Relaxed structures: LiNi2Sn

In LiNi2Sn, every Sn atom was replaced by Si or Ge. Each began in the structure of LiNi2Sn, and the atoms and the lattice relaxed within its symmetry.

LiNi2Sn (Fm-3m), relaxed in LDA (SIESTA):
{"group": "Fm-3m", "cell": {"a": 5.869}, "sites": [["Li", "4b", 0, 0, 0.5], ["Ni", "8c", 0.25, 0.25, 0.25], ["Sn", "4a", 0, 0, 0]]}

LiNi2Si (Fm-3m), relaxed in LDA (SIESTA):
{"group": "Fm-3m", "cell": {"a": 5.425}, "sites": [["Li", "4b", 0, 0, 0.5], ["Ni", "8c", 0.25, 0.25, 0.25], ["Si", "4a", 0, 0, 0]]}

LiNi2Ge (Fm-3m), relaxed in PBEsol (Quantum ESPRESSO):
{"group": "Fm-3m", "cell": {"a": 5.597}, "sites": [["Ge", "4a", 0, 0, 0], ["Li", "4b", 0, 0, 0.5], ["Ni", "8c", 0.25, 0.25, 0.25]]}

LiNi2Ge (Fm-3m), relaxed in r2SCAN (GPAW):
{"group": "Fm-3m", "cell": {"a": 5.629}, "sites": [["Ge", "4a", 0, 0, 0], ["Li", "4b", 0, 0, 0.5], ["Ni", "8c", 0.25, 0.25, 0.25]]}

LiNi2Ge (Fm-3m), relaxed in LDA (SIESTA):
{"group": "Fm-3m", "cell": {"a": 5.552}, "sites": [["Ge", "4a", 0, 0, 0], ["Li", "4b", 0, 0, 0.5], ["Ni", "8c", 0.25, 0.25, 0.25]]}

LiNi2Ge (Fm-3m), held on the lattice of LiNi2Sn, spin-polarized, relaxed in PBEsol (Quantum ESPRESSO):
{"group": "Fm-3m", "cell": {"a": 5.914}, "sites": [["Ge", "4a", 0, 0, 0], ["Li", "4b", 0, 0, 0.5], ["Ni", "8c", 0.25, 0.25, 0.25]]}

LiNi2Ge (Fm-3m), held on the lattice of LiNi2Sn, spin-polarized, relaxed in LDA (SIESTA):
{"group": "Fm-3m", "cell": {"a": 5.869}, "sites": [["Ge", "4a", 0, 0, 0], ["Li", "4b", 0, 0, 0.5], ["Ni", "8c", 0.25, 0.25, 0.25]]}
